Ba2LaAg5Te6 (C2/m)

Ba2LaAg5Te6 was built from Ba2LaAg5S6 (C2/m) by replacing S by Te.

Structure relaxed by PBEsol in the program VASP. Also run on that structure: the hybrid HSE06@PBE (GPAW). Relaxed separately: the machine-learned potential MACE-MPA-0.

Computing times, on virtual CPUs of a shared server
Method | k-points | One run
PBEsol (VASP) | 6×6×2 | not given
MS2 (VASP) | 6×6×2 | not given
HSE06@PBE (GPAW) | 3×3×1 | 4.4 min on 8 CPUs
MACE-MPA-0 | n/a | under 1 s on 1 CPU
One run is the wall time to compute the 14-atom cell from scratch, at fixed geometry with those k-points, plus any analysis of its bands, orbitals and charges, which differs between methods.

The HSE06@PBE k-mesh misses a band edge, which was reached by a step of 0.08 eV along the PBEsol bands. Spin-orbit coupling is left out of the properties listed below, though the crystal holds Te.

data_Ba2LaAg5Te6
_symmetry_space_group_name_H-M 'C2/m'
_symmetry_Int_Tables_number 12
_cell_length_a 15.01
_cell_length_b 4.646
_cell_length_c 11.873
_cell_angle_alpha 90
_cell_angle_beta 90.71
_cell_angle_gamma 90
loop_
_atom_site_label
_atom_site_fract_x
_atom_site_fract_y
_atom_site_fract_z
Te1 0.4276 0 0.2473
Te2 0.1643 0 0.089
Te3 0.1418 0 0.4496
Ag1 0.3795 0 0.0246
Ag2 0.0315 0 0.258
Ag3 0 0 0
Ba1 0.244 0 0.7223
La1 0 0.5 0.5

Property | Method and value
Band gap (eV) | PBEsol gives 0.75, HSE06@PBE gives 1.54
Formation energy (eV/atom) | PBEsol gives −0.823, MACE-MPA-0 gives −0.889
Volume per atom (Å³) | PBEsol gives 29.57, MACE-MPA-0 gives 31.92
Bulk modulus (GPa) | MACE-MPA-0 gives 32
Harmonic-mean electron mass (m_e) | PBEsol gives 0.501
Harmonic-mean hole mass (m_e) | PBEsol gives 0.33

In PBEsol the gap is indirect; the valence edge is mainly Te p and Ag d.

At 0 K, MACE-MPA-0 finds no imaginary vibration in a supercell of 56 atoms.